Relaxed structures: SnGeO4

In SnGeO4, a fraction x of the Ge atoms was replaced by Si. Every composition used one cell of 12 atoms with 2 of these sites, and the atoms and the lattice relaxed.

SnGeO4 (Pmmm), relaxed in PBEsol (VASP):
{"group": "Pmmm", "cell": {"a": 3.06, "b": 6.513, "c": 6.558}, "sites": [["Ge", "1a", 0, 0, 0], ["Ge", "1d", 0.5, 0, 0.5], ["O", "2o", 0.5, 0.1817, 0], ["O", "2p", 0.5, 0.2913, 0.5], ["O", "2q", 0, 0, 0.308], ["O", "2r", 0, 0.5, 0.1962], ["Sn", "1f", 0.5, 0.5, 0], ["Sn", "1g", 0, 0.5, 0.5]]}

SnGeO4 (Pmmm), relaxed in PBEsol+D3(BJ) (SIESTA):
{"group": "Pmmm", "cell": {"a": 3.099, "b": 6.52, "c": 6.563}, "sites": [["Ge", "1a", 0, 0, 0], ["Ge", "1d", 0.5, 0, 0.5], ["O", "2o", 0.5, 0.1818, 0], ["O", "2p", 0.5, 0.2923, 0.5], ["O", "2q", 0, 0, 0.3081], ["O", "2r", 0, 0.5, 0.1955], ["Sn", "1f", 0.5, 0.5, 0], ["Sn", "1g", 0, 0.5, 0.5]]}

Sn2SiGeO8 (Pmmm), unstable to distortion according to a learned potential, relaxed in PBEsol (VASP):
{"group": "Pmmm", "cell": {"a": 3.009, "b": 6.415, "c": 6.536}, "sites": [["Ge", "1a", 0, 0, 0], ["O", "2o", 0.5, 0.1821, 0], ["O", "2p", 0.5, 0.2813, 0.5], ["O", "2q", 0, 0, 0.3175], ["O", "2r", 0, 0.5, 0.1978], ["Si", "1d", 0.5, 0, 0.5], ["Sn", "1f", 0.5, 0.5, 0], ["Sn", "1g", 0, 0.5, 0.5]]}

Sn2SiGeO8 (Pmmm), unstable to distortion according to a learned potential, relaxed in PBEsol+D3(BJ) (SIESTA):
{"group": "Pmmm", "cell": {"a": 3.043, "b": 6.414, "c": 6.533}, "sites": [["Ge", "1a", 0, 0, 0], ["O", "2o", 0.5, 0.1823, 0], ["O", "2p", 0.5, 0.2811, 0.5], ["O", "2q", 0, 0, 0.3177], ["O", "2r", 0, 0.5, 0.1972], ["Si", "1d", 0.5, 0, 0.5], ["Sn", "1f", 0.5, 0.5, 0], ["Sn", "1g", 0, 0.5, 0.5]]}

SnSiO4 (Pmmm), unstable to distortion according to a learned potential, relaxed in PBEsol (VASP):
{"group": "Pmmm", "cell": {"a": 2.955, "b": 6.365, "c": 6.475}, "sites": [["O", "2o", 0.5, 0.1745, 0], ["O", "2p", 0.5, 0.2798, 0.5], ["O", "2q", 0, 0, 0.31], ["O", "2r", 0, 0.5, 0.1987], ["Si", "1a", 0, 0, 0], ["Si", "1d", 0.5, 0, 0.5], ["Sn", "1f", 0.5, 0.5, 0], ["Sn", "1g", 0, 0.5, 0.5]]}

SnSiO4 (Pmmm), unstable to distortion according to a learned potential, relaxed in PBEsol+D3(BJ) (SIESTA):
{"group": "Pmmm", "cell": {"a": 2.983, "b": 6.353, "c": 6.468}, "sites": [["O", "2o", 0.5, 0.1743, 0], ["O", "2p", 0.5, 0.2796, 0.5], ["O", "2q", 0, 0, 0.3093], ["O", "2r", 0, 0.5, 0.1983], ["Si", "1a", 0, 0, 0], ["Si", "1d", 0.5, 0, 0.5], ["Sn", "1f", 0.5, 0.5, 0], ["Sn", "1g", 0, 0.5, 0.5]]}
